Relaxed structures: Mg2LaZn3

In Mg2LaZn3, every Mg atom was replaced by Al, Ag or Cd. Each began in the structure of Mg2LaZn3, and the atoms and the lattice relaxed within its symmetry.

Mg2LaZn3 (P6/mmm), relaxed in LDA (GPAW):
{"group": "P6/mmm", "cell": {"a": 5.492, "c": 4.362}, "sites": [["La", "1a", 0, 0, 0], ["Mg", "2c", "1/3", "2/3", 0], ["Zn", "3g", 0, 0.5, 0.5]]}

Mg2LaZn3 (P6/mmm), relaxed in r2SCAN-L (VASP):
{"group": "P6/mmm", "cell": {"a": 5.627, "c": 4.424}, "sites": [["La", "1a", 0, 0, 0], ["Mg", "2c", "1/3", "2/3", 0], ["Zn", "3g", 0, 0.5, 0.5]]}

Al2LaZn3 (P6/mmm), relaxed in PBEsol (our DFT code):
{"group": "P6/mmm", "cell": {"a": 5.52, "c": 4.135}, "sites": [["Al", "2c", "1/3", "2/3", 0], ["La", "1a", 0, 0, 0], ["Zn", "3g", 0, 0.5, 0.5]]}

Al2LaZn3 (P6/mmm), relaxed in LDA (GPAW):
{"group": "P6/mmm", "cell": {"a": 5.463, "c": 4.082}, "sites": [["Al", "2c", "1/3", "2/3", 0], ["La", "1a", 0, 0, 0], ["Zn", "3g", 0, 0.5, 0.5]]}

Al2LaZn3 (P6/mmm), relaxed in r2SCAN-L (VASP):
{"group": "P6/mmm", "cell": {"a": 5.579, "c": 4.143}, "sites": [["Al", "2c", "1/3", "2/3", 0], ["La", "1a", 0, 0, 0], ["Zn", "3g", 0, 0.5, 0.5]]}

Ag2LaZn3 (P6/mmm), relaxed in PBEsol (our DFT code):
{"group": "P6/mmm", "cell": {"a": 5.393, "c": 4.437}, "sites": [["Ag", "2c", "1/3", "2/3", 0], ["La", "1a", 0, 0, 0], ["Zn", "3g", 0, 0.5, 0.5]]}

Ag2LaZn3 (P6/mmm), relaxed in LDA (GPAW):
{"group": "P6/mmm", "cell": {"a": 5.331, "c": 4.373}, "sites": [["Ag", "2c", "1/3", "2/3", 0], ["La", "1a", 0, 0, 0], ["Zn", "3g", 0, 0.5, 0.5]]}

Ag2LaZn3 (P6/mmm), relaxed in r2SCAN-L (VASP):
{"group": "P6/mmm", "cell": {"a": 5.477, "c": 4.503}, "sites": [["Ag", "2c", "1/3", "2/3", 0], ["La", "1a", 0, 0, 0], ["Zn", "3g", 0, 0.5, 0.5]]}

Cd2LaZn3 (P6/mmm), unstable to distortion according to a learned potential, relaxed in PBEsol (our DFT code):
{"group": "P6/mmm", "cell": {"a": 5.565, "c": 4.452}, "sites": [["Cd", "2c", "1/3", "2/3", 0], ["La", "1a", 0, 0, 0], ["Zn", "3g", 0, 0.5, 0.5]]}

Cd2LaZn3 (P6/mmm), unstable to distortion according to a learned potential, relaxed in LDA (GPAW):
{"group": "P6/mmm", "cell": {"a": 5.493, "c": 4.378}, "sites": [["Cd", "2c", "1/3", "2/3", 0], ["La", "1a", 0, 0, 0], ["Zn", "3g", 0, 0.5, 0.5]]}

Cd2LaZn3 (P6/mmm), unstable to distortion according to a learned potential, relaxed in r2SCAN-L (VASP):
{"group": "P6/mmm", "cell": {"a": 5.644, "c": 4.505}, "sites": [["Cd", "2c", "1/3", "2/3", 0], ["La", "1a", 0, 0, 0], ["Zn", "3g", 0, 0.5, 0.5]]}

Cd2LaZn3 (P6/mmm), held on the lattice of Mg2LaZn3, relaxed in r2SCAN (our DFT code):
{"group": "P6/mmm", "cell": {"a": 5.638, "c": 4.435}, "sites": [["Cd", "2c", "1/3", "2/3", 0], ["La", "1a", 0, 0, 0], ["Zn", "3g", 0, 0.5, 0.5]]}

Cd2LaZn3 (P6/mmm), held on the lattice of Mg2LaZn3, relaxed in PBEsol (our DFT code):
{"group": "P6/mmm", "cell": {"a": 5.573, "c": 4.427}, "sites": [["Cd", "2c", "1/3", "2/3", 0], ["La", "1a", 0, 0, 0], ["Zn", "3g", 0, 0.5, 0.5]]}

Cd2LaZn3 (P6/mmm), held on the lattice of Mg2LaZn3, relaxed in LDA (GPAW):
{"group": "P6/mmm", "cell": {"a": 5.493, "c": 4.362}, "sites": [["Cd", "2c", "1/3", "2/3", 0], ["La", "1a", 0, 0, 0], ["Zn", "3g", 0, 0.5, 0.5]]}

Cd2LaZn3 (P6/mmm), held on the lattice of Mg2LaZn3, relaxed in r2SCAN-L (VASP):
{"group": "P6/mmm", "cell": {"a": 5.627, "c": 4.423}, "sites": [["Cd", "2c", "1/3", "2/3", 0], ["La", "1a", 0, 0, 0], ["Zn", "3g", 0, 0.5, 0.5]]}
